Relaxed structures: TeSe3

The Se and Te atoms of TeSe3 were arranged in different patterns on the sites that they share. All patterns used one cell of 8 atoms, and the atoms and the lattice relaxed.

TeSe3 (Cmmm), relaxed in r2SCAN (VASP):
{"group": "Cmmm", "cell": {"a": 5.667, "b": 8.312, "c": 4.208}, "sites": [["Se", "2c", 0, 0.5, 0.5], ["Se", "4i", 0, 0.2469, 0], ["Te", "2d", 0, 0, 0.5]]}

TeSe3 (Cmmm), relaxed in PBEsol (GPAW):
{"group": "Cmmm", "cell": {"a": 5.747, "b": 8.044, "c": 4.117}, "sites": [["Se", "2c", 0, 0.5, 0.5], ["Se", "4i", 0, 0.2527, 0], ["Te", "2d", 0, 0, 0.5]]}

TeSe3 (Fmmm), unstable to distortion according to a learned potential, relaxed in r2SCAN (VASP):
{"group": "Fmmm", "cell": {"a": 5.638, "b": 11.487, "c": 12.467}, "sites": [["Se", "8h", 0, 0.1201, 0], ["Se", "16m", 0, 0.127, 0.2638], ["Te", "8h", 0, 0.1343, 0.5]]}

TeSe3 (Fmmm), unstable to distortion according to a learned potential, relaxed in PBEsol (GPAW) (doubtful: it relaxed to a cell whose proportions differ from the given one's by over 8%):
{"group": "Fmmm", "cell": {"a": 5.735, "b": 11.389, "c": 11.721}, "sites": [["Se", "8h", 0, 0.1167, 0.5], ["Se", "16m", 0, 0.1241, 0.2454], ["Te", "8h", 0, 0.1314, 0]]}

TeSe3 (P4/mmm), relaxed in r2SCAN (VASP):
{"group": "P4/mmm", "cell": {"a": 5.78, "c": 2.978}, "sites": [["Se", "1b", 0, 0, 0.5], ["Se", "2e", 0, 0.5, 0.5], ["Te", "1d", 0.5, 0.5, 0.5]]}

TeSe3 (P4/mmm), relaxed in PBEsol (GPAW):
{"group": "P4/mmm", "cell": {"a": 5.719, "c": 2.935}, "sites": [["Se", "1b", 0, 0, 0.5], ["Se", "2e", 0, 0.5, 0.5], ["Te", "1d", 0.5, 0.5, 0.5]]}
